Magnetic moments of HgCrO2 (Pnma)

The starting structure is that of LiMnO2 (Pnma), with Mn replaced by Cr, and Li replaced by Hg.

Method
VASP relaxed the atoms and the lattice in PBE+U, with PBE PAW potentials (O, Cr_pv, Hg), a 520 eV cutoff, Gaussian smearing of 0.05 eV, U = 3.7 eV on Cr d and 2×8×4 k-points along the computed cell's own vectors. r2SCAN was run once at that geometry, with no U, from the same starting spins. Its potential for Cr has the 3p shell in the core. The spins are collinear and spin–orbit coupling is left out, so no moment has an orbital part. An atom's moment is the part within a sphere round it, so the atoms' moments needn't add up to the cell's. In a test, such moments on V to Ni lay typically 0.2 to 0.4 μB from measured ordered moments. In a test, a search of spin orders like the one below ended with antiparallel spins for three in four known antiferromagnets, and with parallel ones for seven in eight ferromagnets.

Computing times, on virtual CPUs of a shared Intel Xeon server
Method | k-points | Work | Runs | Total CPU time
PBE+U (VASP) | 2×8×4 | 1 cell of 16 atoms, relaxed | 9 | 3.3 h
r2SCAN (VASP) | 2×8×4 | 1 cell of 16 atoms, fixed geometry | 1 | 67 min
A total includes any relaxation, mostly from another method's geometry, and further runs for band edges, spin states, other properties or references, whose cells and meshes can differ.

A machine-learned potential finds that the relaxed structure, once disturbed, distorts and gains about 83 meV per atom or more. The atoms moved far, or the cell changed much in shape, as it relaxed. So its bonds may not be those of the starting structure. In a metal, r2SCAN tends to overstate moments. The PBE+U formation energy is against the pure elements, each relaxed by the same method but with no U on Cr. It includes the fitted corrections of Wang et al. (2021) that the Materials Project uses: −0.687 eV for each O and −1.999 eV for each Cr. In a test on known compounds, such values lay typically 0.05 eV per atom from measured enthalpies, and over 0.18 in one case of ten. It doesn't show whether the crystal is stable against other compounds.

Structure
The crystal is orthorhombic (Pnma). Its 16-atom cell in POSCAR format:
HgCrO2
1.0
11.3438 0 0
0 2.988 0
0 0 6.8198
O Cr Hg
8 4 4
Direct
0.6908 0.25 0.3168
0.3092 0.75 0.6832
0.8092 0.75 0.8168
0.1908 0.25 0.1832
0.553 0.25 0.6288
0.447 0.75 0.3712
0.053 0.25 0.8712
0.947 0.75 0.1288
0.6121 0.75 0.458
0.3879 0.25 0.542
0.8879 0.25 0.958
0.1121 0.75 0.042
0.6143 0.25 0.978
0.3857 0.75 0.022
0.1143 0.25 0.522
0.8857 0.75 0.478

Spin moments in μB, in the same order of atoms:
PBE+U: −0.10 −0.10 0.10 0.10 −0.09 −0.09 0.09 0.09 2.98 2.98 −2.98 −2.98 0.00 0.00 0.00 0.00
r2SCAN: −0.10 −0.10 0.10 0.10 −0.06 −0.06 0.06 0.06 2.88 2.88 −2.88 −2.88 0.00 0.00 0.00 0.00

Results
Property | Method and value
Net spin moment of the 16-atom cell | PBE+U gives 0.00 μB, r2SCAN gives 0.00 μB
Formation energy | PBE+U gives −1.355 eV/atom
Volume | PBE+U gives 14.45 Å³ per atom

In PBE+U the state given has antiparallel spins that cancel, and no gap or one of under 0.1 eV. Its spins started with sizes of 4 μB on Cr. The crystal was first relaxed from a start with parallel spins, and two other patterns of signs were then tried at that geometry. The lower lay 4 meV per atom of Cr below the first state, so it was relaxed in its turn and is the one given. The first had parallel spins, with a net moment of 11.87 μB for this cell. So small a difference leaves the true order open. The relaxation kept the symmetry of the atoms and their starting spins. Any distortions of under 0.02 Å were then averaged out.